Relaxed structures: Au3Cu5

In Au3Cu5, a fraction x of the Au atoms was replaced by Ag. Every composition used one cell of 16 atoms with 6 of these sites, and the atoms and the lattice relaxed.

Au3Cu5 (Cmmm), relaxed in PBEsol (GPAW):
{"group": "Cmmm", "cell": {"a": 7.452, "b": 7.713, "c": 3.829}, "sites": [["Au", "2b", 0, 0.5, 0], ["Au", "4j", 0, 0.2357, 0.5], ["Cu", "2a", 0, 0, 0], ["Cu", "4e", 0.25, 0.25, 0], ["Cu", "4h", 0.2491, 0.5, 0.5]]}

Au3Cu5 (Cmmm), relaxed in GAM (VASP):
{"group": "Cmmm", "cell": {"a": 7.584, "b": 7.967, "c": 3.973}, "sites": [["Au", "2b", 0, 0.5, 0], ["Au", "4j", 0, 0.2384, 0.5], ["Cu", "2a", 0, 0, 0], ["Cu", "4e", 0.25, 0.25, 0], ["Cu", "4h", 0.2491, 0.5, 0.5]]}

AgAu5Cu10 (Immm), relaxed in PBEsol (GPAW):
{"group": "Immm", "cell": {"a": 7.46, "b": 7.627, "c": 7.704}, "sites": [["Ag", "2b", 0, 0.5, 0.5], ["Au", "2c", 0, 0, 0.5], ["Au", "8l", 0, 0.2521, 0.2374], ["Cu", "2a", 0, 0, 0], ["Cu", "2d", 0, 0.5, 0], ["Cu", "8m", 0.2488, 0, 0.2491], ["Cu", "8n", 0.2499, 0.2496, 0]]}

AgAu5Cu10 (Immm), relaxed in GAM (VASP):
{"group": "Immm", "cell": {"a": 7.621, "b": 7.919, "c": 7.962}, "sites": [["Ag", "2b", 0, 0.5, 0.5], ["Au", "2c", 0, 0, 0.5], ["Au", "8l", 0, 0.2513, 0.2394], ["Cu", "2a", 0, 0, 0], ["Cu", "2d", 0, 0.5, 0], ["Cu", "8m", 0.2486, 0, 0.2502], ["Cu", "8n", 0.2496, 0.2506, 0]]}

Ag2AuCu5 (Cmmm), relaxed in PBEsol (GPAW):
{"group": "Cmmm", "cell": {"a": 7.433, "b": 7.659, "c": 3.816}, "sites": [["Ag", "4j", 0, 0.2374, 0.5], ["Au", "2b", 0, 0.5, 0], ["Cu", "2a", 0, 0, 0], ["Cu", "4e", 0.25, 0.25, 0], ["Cu", "4h", 0.2492, 0, 0.5]]}

Ag2AuCu5 (Cmmm), relaxed in GAM (VASP):
{"group": "Cmmm", "cell": {"a": 7.641, "b": 7.975, "c": 3.968}, "sites": [["Ag", "4j", 0, 0.2406, 0.5], ["Au", "2b", 0, 0.5, 0], ["Cu", "2a", 0, 0, 0], ["Cu", "4e", 0.25, 0.25, 0], ["Cu", "4h", 0.2488, 0, 0.5]]}

Ag5AuCu10 (Immm), relaxed in PBEsol (GPAW):
{"group": "Immm", "cell": {"a": 7.456, "b": 7.591, "c": 7.649}, "sites": [["Ag", "2b", 0, 0.5, 0.5], ["Ag", "8l", 0, 0.2521, 0.2391], ["Au", "2c", 0, 0, 0.5], ["Cu", "2a", 0, 0, 0], ["Cu", "2d", 0, 0.5, 0], ["Cu", "8m", 0.2486, 0, 0.2492], ["Cu", "8n", 0.248, 0.2498, 0]]}

Ag5AuCu10 (Immm), relaxed in GAM (VASP):
{"group": "Immm", "cell": {"a": 7.743, "b": 7.886, "c": 7.933}, "sites": [["Ag", "2b", 0, 0.5, 0.5], ["Ag", "8l", 0, 0.2512, 0.241], ["Au", "2c", 0, 0, 0.5], ["Cu", "2a", 0, 0, 0], ["Cu", "2d", 0, 0.5, 0], ["Cu", "8m", 0.2486, 0, 0.2503], ["Cu", "8n", 0.2478, 0.2507, 0]]}

Ag3Cu5 (Cmmm), relaxed in PBEsol (GPAW):
{"group": "Cmmm", "cell": {"a": 7.472, "b": 7.628, "c": 3.783}, "sites": [["Ag", "2b", 0, 0.5, 0], ["Ag", "4j", 0, 0.2408, 0.5], ["Cu", "2a", 0, 0, 0], ["Cu", "4e", 0.25, 0.25, 0], ["Cu", "4h", 0.2469, 0, 0.5]]}

Ag3Cu5 (Cmmm), relaxed in GAM (VASP):
{"group": "Cmmm", "cell": {"a": 7.779, "b": 7.924, "c": 3.934}, "sites": [["Ag", "2b", 0, 0.5, 0], ["Ag", "4j", 0, 0.2419, 0.5], ["Cu", "2a", 0, 0, 0], ["Cu", "4e", 0.25, 0.25, 0], ["Cu", "4h", 0.2465, 0, 0.5]]}
